Relaxed structures: TlScS2

One point defect at a time was put into strained TlScS2: S vacancy; Sc vacancy; Tl vacancy. The perfect cell has 32 atoms. Its lattice was held, and the atoms relaxed.

TlScS2 (P63/mmc), under +1% of biaxial strain in the (0001) plane, relaxed in PBEsol:
{"group": "P6_3/mmc", "cell": {"a": 3.766, "c": 14.643}, "sites": [["S", "4f", "1/3", "2/3", 0.0957], ["Sc", "2a", 0, 0, 0], ["Tl", "2d", "1/3", "2/3", 0.75]]}

A neutral S vacancy in TlScS2 (P63/mmc), under +1% of biaxial strain in the (0001) plane, 32-atom cell, spin-polarized, relaxed in PBEsol:
{"group": "P3m1", "cell": {"a": 7.531, "c": 14.643}, "sites": [["S", "1a", 0, 0, 0.5916], ["S", "1c", "2/3", "1/3", 0.0975], ["S", "1c", "2/3", "1/3", 0.401], ["S", "3d", 0.1629, 0.3259, 0.089], ["S", "3d", 0.1671, 0.3342, 0.4023], ["S", "3d", 0.5003, 0.0005, 0.5935], ["S", "3d", 0.5012, 0.0024, 0.9041], ["Sc", "1b", "1/3", "2/3", 0.5003], ["Sc", "1b", "1/3", "2/3", 0.9969], ["Sc", "3d", 0.3326, 0.1663, 0.4998], ["Sc", "3d", 0.3498, 0.1749, 0.0027], ["Tl", "1a", 0, 0, 0.2465], ["Tl", "1c", "2/3", "1/3", 0.7388], ["Tl", "3d", 0.005, 0.5025, 0.2563], ["Tl", "3d", 0.1637, 0.3273, 0.76]]}

A neutral Sc vacancy in TlScS2 (P63/mmc), under +1% of biaxial strain in the (0001) plane, 32-atom cell, relaxed in PBEsol:
{"group": "P-3m1", "cell": {"a": 7.531, "c": 14.643}, "sites": [["S", "2d", "1/3", "2/3", 0.096], ["S", "2d", "1/3", "2/3", 0.4028], ["S", "6i", 0.1675, 0.3351, 0.9046], ["S", "6i", 0.1676, 0.3353, 0.5956], ["Sc", "1a", 0, 0, 0], ["Sc", "3e", 0, 0.5, 0], ["Sc", "3f", 0, 0.5, 0.5], ["Tl", "2d", "1/3", "2/3", 0.7051], ["Tl", "6i", 0.1642, 0.3284, 0.2509]]}

A neutral Tl vacancy in TlScS2 (P63/mmc), under +1% of biaxial strain in the (0001) plane, 32-atom cell, relaxed in PBEsol:
{"group": "P-6m2", "cell": {"a": 7.531, "c": 14.643}, "sites": [["S", "2g", 0, 0, 0.1534], ["S", "2h", "1/3", "2/3", 0.3451], ["S", "6n", 0.0026, 0.5013, 0.1525], ["S", "6n", 0.3361, 0.168, 0.343], ["Sc", "2i", "2/3", "1/3", 0.2493], ["Sc", "6n", 0.1659, 0.3318, 0.251], ["Tl", "1c", "1/3", "2/3", 0], ["Tl", "3j", 0.3336, 0.1668, 0], ["Tl", "3k", 0.5018, 0.0037, 0.5]]}
